Relaxed structures: WTeS6

In WTeS6, every S atom was replaced by O or Se. Each began in the structure of WTeS6, and the atoms and the lattice relaxed within its symmetry.

WTeO6 (R-3), relaxed in PBE (VASP):
{"group": "R-3", "cell": {"a": 5.171, "c": 13.246}, "sites": [["O", "18f", 0.0004, 0.5974, 0.7494], ["Te", "3b", 0, 0, 0.5], ["W", "3a", 0, 0, 0]]}
